Relaxed structures: Ba2AgSbO6

Films of Ba2AgSbO6 with (100) faces were cut to different thicknesses. Each has the bulk's composition, and bare surfaces. Indices refer to the conventional cell of the ordered crystal (I4/m). The in-plane lattice was held at the bulk's, and all atoms relaxed.

Ba2AgSbO6 (I4/m), relaxed in r2SCAN+D4:
{"group": "I4/m", "cell": {"a": 5.619, "c": 9.163}, "sites": [["Ag", "2a", 0, 0, 0], ["Ba", "4d", 0, 0.5, 0.25], ["O", "4e", 0, 0, 0.2887], ["O", "8h", 0.2012, 0.2986, 0.5], ["Sb", "2b", 0, 0, 0.5]]}

The (100) surface of Ba2AgSbO6 (I4/m), 5.6 Å film, relaxed in HSE06:
20
Lattice="5.5851 0 0 0 9.3012 0 0 0 17.9797" pbc="T T F"
O 4.471 4.651 6.453
O 1.084 0 6.691
Ba 5.505 2.289 7.379
Ba 5.505 7.013 7.379
Ag 2.979 4.651 7.582
O 2.809 1.902 7.79
O 2.809 7.399 7.79
Sb 2.52 0 7.933
O 1.106 4.651 8.301
O 4.448 0 8.635
O 3.929 4.651 9.344
O 1.686 0 9.679
Sb 0.273 4.651 10.046
O 5.568 2.748 10.189
O 5.568 6.553 10.189
Ag 5.398 0 10.397
Ba 2.873 2.362 10.601
Ba 2.873 6.939 10.601
O 1.709 4.651 11.289
O 3.906 0 11.526

The (100) surface of Ba2AgSbO6 (I4/m), 5.6 Å film, relaxed in PBEsol:
20
Lattice="5.5921 0 0 0 9.2067 0 0 0 17.9797" pbc="T T F"
O 1.264 0 6.548
O 4.534 4.603 6.649
Ba 5.582 2.28 7.355
Ba 5.582 6.927 7.355
Ag 2.97 4.603 7.744
Sb 2.611 0 7.889
O 2.792 1.977 7.914
O 2.792 7.23 7.914
O 4.567 0 8.313
O 1.061 4.603 8.313
O 1.735 0 9.667
O 3.821 4.603 9.667
O 0.004 2.626 10.065
Sb 0.185 4.603 10.09
O 0.004 6.58 10.065
Ag 5.418 0 10.235
Ba 2.806 2.323 10.625
Ba 2.806 6.884 10.625
O 3.855 0 11.33
O 1.532 4.603 11.432

The (100) surface of Ba2AgSbO6 (I4/m), 5.6 Å film, relaxed in r2SCAN:
20
Lattice="5.6254 0 0 0 9.2269 0 0 0 17.9797" pbc="T T F"
O 4.506 4.613 6.522
O 1.183 0 6.603
Ba 5.574 2.287 7.356
Ba 5.574 6.94 7.356
Ag 2.982 4.613 7.659
O 2.812 1.948 7.83
O 2.812 7.279 7.83
Sb 2.586 0 7.886
O 1.088 4.613 8.339
O 4.516 0 8.475
O 3.922 4.613 9.505
O 1.724 0 9.641
O 0 2.666 10.15
Sb 0.227 4.613 10.093
O 0 6.561 10.15
Ag 5.456 0 10.321
Ba 2.864 2.326 10.624
Ba 2.864 6.901 10.624
O 1.63 4.613 11.376
O 3.932 0 11.458

The (100) surface of Ba2AgSbO6 (I4/m), 5.6 Å film, relaxed in r2SCAN+D4:
20
Lattice="5.6177 0 0 0 9.1676 0 0 0 17.9797" pbc="T T F"
O 4.49 4.584 6.549
O 1.236 0 6.561
Ba 5.583 2.275 7.345
Ba 5.583 6.893 7.345
Ag 2.964 4.584 7.684
Sb 2.607 0 7.87
O 2.804 1.964 7.85
O 2.804 7.203 7.85
O 4.529 0 8.407
O 1.072 4.584 8.36
O 1.736 0 9.62
O 3.898 4.584 9.573
O 0.005 2.619 10.13
Sb 0.202 4.584 10.109
O 0.005 6.548 10.13
Ag 5.463 0 10.296
Ba 2.843 2.309 10.635
Ba 2.843 6.858 10.635
O 3.937 0 11.43
O 1.573 4.584 11.419

The (100) surface of Ba2AgSbO6 (I4/m), 8.4 Å film, relaxed in HSE06:
30
Lattice="5.5851 0 0 0 9.3012 0 0 0 20.7758" pbc="T T F"
O 1.116 0 6.58
O 4.378 4.651 6.55
Ba 5.551 2.315 7.429
Ba 5.551 6.986 7.429
O 2.912 1.897 7.594
O 2.912 7.404 7.594
Sb 2.615 0 7.735
Ag 2.871 4.651 7.671
O 4.507 0 8.647
O 1.057 4.651 8.631
O 3.853 4.651 9.387
O 1.724 0 9.453
Ag 0 0 10.388
Ba 2.793 2.352 10.388
O 0 2.719 10.388
Sb 0 4.651 10.388
O 0 6.582 10.388
Ba 2.793 6.949 10.388
O 3.861 0 11.322
O 1.732 4.651 11.388
O 1.078 0 12.129
O 4.528 4.651 12.145
Sb 2.97 0 13.041
Ag 2.714 4.651 13.105
O 2.673 1.897 13.182
O 2.673 7.404 13.182
Ba 0.034 2.315 13.347
Ba 0.034 6.986 13.347
O 4.469 0 14.196
O 1.207 4.651 14.225

The (100) surface of Ba2AgSbO6 (I4/m), 8.4 Å film, relaxed in PBEsol:
30
Lattice="5.5921 0 0 0 9.2067 0 0 0 20.7758" pbc="T T F"
O 1.084 0 6.571
O 4.427 4.603 6.574
Ba 5.55 2.311 7.447
Ba 5.55 6.896 7.447
O 2.902 1.929 7.602
O 2.902 7.278 7.602
Sb 2.612 0 7.711
Ag 2.873 4.603 7.672
O 4.513 0 8.614
O 1.051 4.603 8.595
O 3.833 4.603 9.431
O 1.748 0 9.467
Ag 0 0 10.388
Ba 2.796 2.309 10.388
O 0 2.652 10.388
Sb 0 4.603 10.388
O 0 6.555 10.388
Ba 2.796 6.897 10.388
O 3.845 0 11.308
O 1.759 4.603 11.345
O 1.08 0 12.162
O 4.541 4.603 12.181
Sb 2.98 0 13.064
Ag 2.719 4.603 13.104
O 2.69 1.929 13.174
O 2.69 7.278 13.174
Ba 0.042 2.311 13.328
Ba 0.042 6.896 13.328
O 4.508 0 14.205
O 1.165 4.603 14.202

The (100) surface of Ba2AgSbO6 (I4/m), 8.4 Å film, relaxed in r2SCAN:
30
Lattice="5.6254 0 0 0 9.2269 0 0 0 20.7758" pbc="T T F"
O 4.427 4.613 6.526
O 1.115 0 6.556
Ba 5.586 2.314 7.424
Ba 5.586 6.913 7.424
O 2.912 1.919 7.581
Ag 2.889 4.613 7.648
O 2.912 7.308 7.581
Sb 2.63 0 7.702
O 4.509 0 8.619
O 1.075 4.613 8.628
O 1.74 0 9.432
O 3.897 4.613 9.387
Ag 0 0 10.388
Ba 2.813 2.326 10.388
O 0 2.671 10.388
Sb 0 4.613 10.388
O 0 6.555 10.388
Ba 2.813 6.901 10.388
O 3.885 0 11.343
O 1.729 4.613 11.388
O 4.551 4.613 12.148
O 1.117 0 12.156
Sb 2.995 0 13.074
Ag 2.736 4.613 13.128
O 2.714 1.919 13.194
O 2.714 7.308 13.194
Ba 0.039 2.314 13.352
Ba 0.039 6.913 13.352
O 4.511 0 14.22
O 1.198 4.613 14.25

The (100) surface of Ba2AgSbO6 (I4/m), 8.4 Å film, relaxed in r2SCAN+D4:
30
Lattice="5.6177 0 0 0 9.1676 0 0 0 20.7758" pbc="T T F"
O 4.42 4.584 6.518
O 1.113 0 6.555
Ba 5.579 2.304 7.427
Ba 5.579 6.864 7.427
O 2.905 1.919 7.584
Ag 2.883 4.584 7.641
O 2.905 7.248 7.584
Sb 2.626 0 7.702
O 4.498 0 8.622
O 1.077 4.584 8.632
O 1.736 0 9.43
O 3.899 4.584 9.378
Ag 0 0 10.388
Ba 2.809 2.315 10.388
O 0 2.644 10.388
Sb 0 4.584 10.388
O 0 6.523 10.388
Ba 2.809 6.853 10.388
O 3.882 0 11.346
O 1.719 4.584 11.397
O 4.541 4.584 12.143
O 1.12 0 12.154
Sb 2.991 0 13.074
Ag 2.735 4.584 13.135
O 2.712 1.919 13.192
O 2.712 7.248 13.192
Ba 0.039 2.304 13.349
Ba 0.039 6.864 13.349
O 4.505 0 14.221
O 1.198 4.584 14.258

The (100) surface of Ba2AgSbO6 (I4/m), 11.2 Å film, relaxed in HSE06:
40
Lattice="5.5851 0 0 0 9.3012 0 0 0 23.5718" pbc="T T F"
O 4.417 4.651 6.506
O 1.035 0 6.637
Ba 5.526 2.311 7.429
Ba 5.526 6.99 7.429
O 2.884 1.878 7.6
Ag 2.915 4.651 7.63
O 2.884 7.423 7.6
Sb 2.544 0 7.785
O 1.093 4.651 8.547
O 4.401 0 8.782
O 3.904 4.651 9.337
O 1.643 0 9.5
O 0.068 2.721 10.306
Sb 0.101 4.651 10.291
O 0.068 6.581 10.306
Ba 2.836 2.318 10.419
Ba 2.836 6.984 10.419
Ag 5.498 0 10.474
O 1.784 4.651 11.398
O 3.833 0 11.565
O 4.544 4.651 12.006
O 1.008 0 12.174
Ag 2.879 4.651 13.098
Ba 5.542 2.333 13.152
Ba 5.542 6.968 13.152
Sb 2.692 0 13.281
O 2.725 1.93 13.266
O 2.725 7.371 13.266
O 1.15 4.651 14.072
O 4.473 0 14.235
O 3.977 4.651 14.79
O 1.7 0 15.025
Sb 0.248 4.651 15.787
Ag 5.462 0 15.942
O 5.494 2.773 15.972
O 5.494 6.528 15.972
Ba 2.851 2.34 16.143
Ba 2.851 6.961 16.143
O 1.758 4.651 16.935
O 3.96 0 17.066

The (100) surface of Ba2AgSbO6 (I4/m), 11.2 Å film, relaxed in PBEsol:
40
Lattice="5.5921 0 0 0 9.2067 0 0 0 23.5718" pbc="T T F"
O 4.458 4.603 6.537
O 1.027 0 6.618
Ba 5.531 2.304 7.443
Ba 5.531 6.903 7.443
O 2.877 1.914 7.623
Ag 2.915 4.603 7.643
O 2.877 7.292 7.623
Sb 2.555 0 7.764
O 1.076 4.603 8.51
O 4.427 0 8.732
O 3.864 4.603 9.398
O 1.684 0 9.519
O 0.069 2.652 10.292
Sb 0.091 4.603 10.291
O 0.069 6.555 10.292
Ba 2.838 2.288 10.425
Ba 2.838 6.918 10.425
Ag 5.516 0 10.459
O 1.791 4.603 11.386
O 3.827 0 11.548
O 4.562 4.603 12.024
O 1.005 0 12.186
Ba 5.55 2.315 13.146
Ag 2.873 4.603 13.113
Ba 5.55 6.892 13.146
Sb 2.705 0 13.281
O 2.727 1.951 13.28
O 2.727 7.255 13.28
O 1.112 4.603 14.053
O 4.524 0 14.174
O 3.961 4.603 14.84
O 1.72 0 15.062
Sb 0.241 4.603 15.808
Ag 5.473 0 15.929
O 5.511 2.689 15.949
O 5.511 6.518 15.949
Ba 2.857 2.3 16.129
Ba 2.857 6.907 16.129
O 3.93 0 17.035
O 1.769 4.603 16.953

The (100) surface of Ba2AgSbO6 (I4/m), 11.2 Å film, relaxed in r2SCAN:
40
Lattice="5.6254 0 0 0 9.2269 0 0 0 23.5718" pbc="T T F"
O 4.459 4.613 6.48
O 1.052 0 6.593
Ba 5.566 2.308 7.411
Ba 5.566 6.919 7.411
O 2.889 1.903 7.585
Ag 2.93 4.613 7.609
O 2.889 7.324 7.585
Sb 2.57 0 7.739
O 1.102 4.613 8.542
O 4.42 0 8.731
O 3.934 4.613 9.342
O 1.671 0 9.467
O 0.065 2.672 10.298
Sb 0.091 4.613 10.291
O 0.065 6.555 10.298
Ag 5.547 0 10.449
Ba 2.853 2.299 10.414
Ba 2.853 6.928 10.414
O 1.77 4.613 11.407
O 3.869 0 11.573
O 4.569 4.613 11.999
O 1.043 0 12.165
Ag 2.891 4.613 13.123
Ba 5.585 2.314 13.157
Ba 5.585 6.913 13.157
Sb 2.722 0 13.281
O 2.748 1.941 13.274
O 2.748 7.286 13.274
O 1.142 4.613 14.105
O 4.504 0 14.23
O 4.018 4.613 14.841
O 1.711 0 15.03
Sb 0.242 4.613 15.832
Ag 5.509 0 15.963
O 5.549 2.711 15.987
O 5.549 6.516 15.987
Ba 2.872 2.305 16.161
Ba 2.872 6.922 16.161
O 1.761 4.613 16.979
O 3.979 0 17.091

The (100) surface of Ba2AgSbO6 (I4/m), 11.2 Å film, relaxed in r2SCAN+D4:
40
Lattice="5.6177 0 0 0 9.1676 0 0 0 23.5718" pbc="T T F"
O 4.451 4.584 6.479
O 1.055 0 6.588
Ba 5.56 2.296 7.417
Ba 5.56 6.871 7.417
O 2.884 1.904 7.588
Ag 2.923 4.584 7.608
O 2.884 7.264 7.588
Sb 2.57 0 7.738
O 1.103 4.584 8.552
O 4.413 0 8.728
O 3.933 4.584 9.34
O 1.668 0 9.461
O 0.064 2.645 10.303
Sb 0.088 4.584 10.296
O 0.064 6.523 10.303
Ag 5.541 0 10.445
Ba 2.849 2.286 10.417
Ba 2.849 6.881 10.417
O 1.762 4.584 11.416
O 3.868 0 11.572
O 4.558 4.584 12
O 1.047 0 12.156
Ag 2.886 4.584 13.126
Ba 5.578 2.298 13.155
Ba 5.578 6.87 13.155
Sb 2.721 0 13.276
O 2.745 1.939 13.268
O 2.745 7.229 13.268
O 1.141 4.584 14.11
O 4.494 0 14.232
O 4.014 4.584 14.844
O 1.706 0 15.02
Sb 0.238 4.584 15.834
Ag 5.504 0 15.964
O 5.543 2.68 15.983
O 5.543 6.488 15.983
Ba 2.867 2.288 16.155
Ba 2.867 6.88 16.155
O 1.754 4.584 16.984
O 3.975 0 17.093
